Relaxed structures: Ti6ZnAs2

Films of Ti6ZnAs2 with (10-10) faces were cut to different thicknesses. Each has the bulk's composition, and bare surfaces. Indices refer to the conventional cell of the ordered crystal (P-62m). The in-plane lattice was held at the bulk's, and all atoms relaxed.

Ti6ZnAs2 (P-62m), relaxed in r2SCAN:
{"group": "P-62m", "cell": {"a": 6.884, "c": 3.518}, "sites": [["As", "2d", "1/3", "2/3", 0.5], ["Ti", "3f", 0, 0.5892, 0], ["Ti", "3g", 0, 0.2551, 0.5], ["Zn", "1a", 0, 0, 0]]}

Ti6ZnAs2 (P-62m), relaxed in PBEsol:
{"group": "P-62m", "cell": {"a": 6.849, "c": 3.465}, "sites": [["As", "2c", "1/3", "2/3", 0], ["Ti", "3f", 0, 0.2568, 0], ["Ti", "3g", 0, 0.5888, 0.5], ["Zn", "1b", 0, 0, 0.5]]}

Ti6ZnAs2 (P-62m), relaxed in r2SCAN+D3(BJ):
{"group": "P-62m", "cell": {"a": 6.845, "c": 3.486}, "sites": [["As", "2d", "1/3", "2/3", 0.5], ["Ti", "3f", 0, 0.5892, 0], ["Ti", "3g", 0, 0.2555, 0.5], ["Zn", "1a", 0, 0, 0]]}

The (10-10) surface of Ti6ZnAs2 (P-62m), 5.9 Å film, relaxed in r2SCAN:
9
Lattice="6.884 0 0 0 3.5176 0 0 0 17.8804" pbc="T T F"
Ti 1.885 0 6.829
As 6.842 1.759 7.012
Ti 4.287 1.759 7.222
Zn 3.682 0 8.94
Ti 6.334 0 8.94
Ti 1.819 1.759 8.94
Ti 4.287 1.759 10.658
As 6.842 1.759 10.869
Ti 1.885 0 11.051

The (10-10) surface of Ti6ZnAs2 (P-62m), 5.9 Å film, relaxed in PBEsol:
9
Lattice="6.8494 0 0 0 3.4649 0 0 0 17.8804" pbc="T T F"
Ti 1.9 0 6.83
As 6.814 1.732 7.017
Ti 4.28 1.732 7.229
Zn 3.635 0 8.94
Ti 6.271 0 8.94
Ti 1.777 1.732 8.94
Ti 4.28 1.732 10.652
As 6.814 1.732 10.863
Ti 1.9 0 11.051

The (10-10) surface of Ti6ZnAs2 (P-62m), 5.9 Å film, relaxed in r2SCAN+D3(BJ):
9
Lattice="6.8444 0 0 0 3.4867 0 0 0 17.8804" pbc="T T F"
Ti 1.893 0 6.794
As 6.8 1.743 7.014
Ti 4.248 1.743 7.177
Zn 3.665 0 8.94
Ti 6.299 0 8.94
Ti 1.798 1.743 8.94
Ti 4.248 1.743 10.703
As 6.8 1.743 10.867
Ti 1.893 0 11.087

The (10-10) surface of Ti6ZnAs2 (P-62m), 11.9 Å film, relaxed in r2SCAN:
18
Lattice="6.884 0 0 0 3.5176 0 0 0 23.8122" pbc="T T F"
Ti 1.85 0 6.771
As 6.809 1.759 7.017
Ti 4.263 1.759 7.242
Zn 3.546 0 8.884
Ti 1.743 1.759 8.929
Ti 6.303 0 8.976
Ti 4.355 1.759 10.449
As 0.041 1.759 10.925
Ti 2.069 0 11.374
Ti 5.511 0 12.439
As 3.483 1.759 12.887
Ti 0.913 1.759 13.363
Ti 2.861 0 14.836
Zn 0.104 0 14.928
Ti 5.185 1.759 14.883
Ti 0.821 1.759 16.57
As 3.367 1.759 16.795
Ti 5.292 0 17.041

The (10-10) surface of Ti6ZnAs2 (P-62m), 11.9 Å film, relaxed in PBEsol:
18
Lattice="6.8494 0 0 0 3.4649 0 0 0 23.8122" pbc="T T F"
Ti 1.866 0 6.796
As 6.775 1.732 7.042
Ti 4.248 1.732 7.253
Zn 3.525 0 8.901
Ti 1.717 1.732 8.936
Ti 6.261 0 8.993
Ti 4.338 1.732 10.469
As 0.038 1.732 10.928
Ti 2.054 0 11.379
Ti 5.479 0 12.433
As 3.462 1.732 12.885
Ti 0.913 1.732 13.343
Ti 2.836 0 14.819
Zn 0.1 0 14.912
Ti 5.142 1.732 14.877
Ti 0.823 1.732 16.559
As 3.351 1.732 16.77
Ti 5.291 0 17.016

The (10-10) surface of Ti6ZnAs2 (P-62m), 11.9 Å film, relaxed in r2SCAN+D3(BJ):
18
Lattice="6.8444 0 0 0 3.4867 0 0 0 23.8122" pbc="T T F"
Ti 1.851 0 6.765
As 6.769 1.743 7.026
Ti 4.236 1.743 7.23
Zn 3.527 0 8.887
Ti 1.726 1.743 8.938
Ti 6.266 0 8.988
Ti 4.329 1.743 10.458
As 0.04 1.743 10.929
Ti 2.056 0 11.375
Ti 5.478 0 12.437
As 3.462 1.743 12.884
Ti 0.906 1.743 13.354
Ti 2.844 0 14.824
Zn 0.105 0 14.925
Ti 5.148 1.743 14.874
Ti 0.813 1.743 16.582
As 3.347 1.743 16.786
Ti 5.273 0 17.047

The (10-10) surface of Ti6ZnAs2 (P-62m), 17.8 Å film, relaxed in r2SCAN:
27
Lattice="6.884 0 0 0 3.5176 0 0 0 29.7441" pbc="T T F"
Ti 1.836 0 6.756
As 6.796 1.759 7.004
Ti 4.249 1.759 7.228
Zn 3.535 0 8.869
Ti 1.731 1.759 8.915
Ti 6.29 0 8.962
Ti 4.339 1.759 10.437
As 0.029 1.759 10.913
Ti 2.062 0 11.355
Ti 5.489 0 12.419
As 3.467 1.759 12.887
Ti 0.906 1.759 13.355
Zn 0.022 0 14.872
Ti 2.858 0 14.872
Ti 5.152 1.759 14.872
Ti 0.906 1.759 16.389
As 3.467 1.759 16.857
Ti 5.489 0 17.325
Ti 2.062 0 18.389
As 0.029 1.759 18.831
Ti 4.339 1.759 19.307
Ti 6.29 0 20.782
Ti 1.731 1.759 20.829
Zn 3.535 0 20.875
Ti 4.249 1.759 22.516
As 6.796 1.759 22.74
Ti 1.836 0 22.988

The (10-10) surface of Ti6ZnAs2 (P-62m), 17.8 Å film, relaxed in PBEsol:
27
Lattice="6.8494 0 0 0 3.4649 0 0 0 29.7441" pbc="T T F"
Ti 1.851 0 6.795
As 6.762 1.732 7.044
Ti 4.234 1.732 7.255
Zn 3.513 0 8.9
Ti 1.706 1.732 8.937
Ti 6.247 0 8.995
Ti 4.324 1.732 10.468
As 0.028 1.732 10.931
Ti 2.049 0 11.376
Ti 5.46 0 12.43
As 3.449 1.732 12.896
Ti 0.907 1.732 13.351
Zn 0.022 0 14.872
Ti 2.846 0 14.872
Ti 5.113 1.732 14.872
Ti 0.907 1.732 16.393
As 3.449 1.732 16.848
Ti 5.46 0 17.314
Ti 2.049 0 18.368
As 0.028 1.732 18.813
Ti 4.324 1.732 19.276
Ti 6.247 0 20.749
Zn 3.513 0 20.844
Ti 1.706 1.732 20.807
Ti 4.234 1.732 22.49
As 6.762 1.732 22.7
Ti 1.851 0 22.949

The (10-10) surface of Ti6ZnAs2 (P-62m), 17.8 Å film, relaxed in r2SCAN+D3(BJ):
27
Lattice="6.8444 0 0 0 3.4867 0 0 0 29.7441" pbc="T T F"
Ti 1.838 0 6.766
As 6.758 1.743 7.028
Ti 4.224 1.743 7.233
Zn 3.517 0 8.888
Ti 1.716 1.743 8.94
Ti 6.253 0 8.99
Ti 4.313 1.743 10.461
As 0.028 1.743 10.931
Ti 2.05 0 11.372
Ti 5.456 0 12.432
As 3.446 1.743 12.896
Ti 0.901 1.743 13.36
Zn 0.021 0 14.872
Ti 2.839 0 14.872
Ti 5.117 1.743 14.872
Ti 0.901 1.743 16.384
As 3.446 1.743 16.848
Ti 5.456 0 17.312
Ti 2.05 0 18.372
As 0.028 1.743 18.813
Ti 4.313 1.743 19.283
Ti 6.253 0 20.754
Ti 1.716 1.743 20.804
Zn 3.517 0 20.856
Ti 4.224 1.743 22.511
As 6.758 1.743 22.716
Ti 1.838 0 22.978
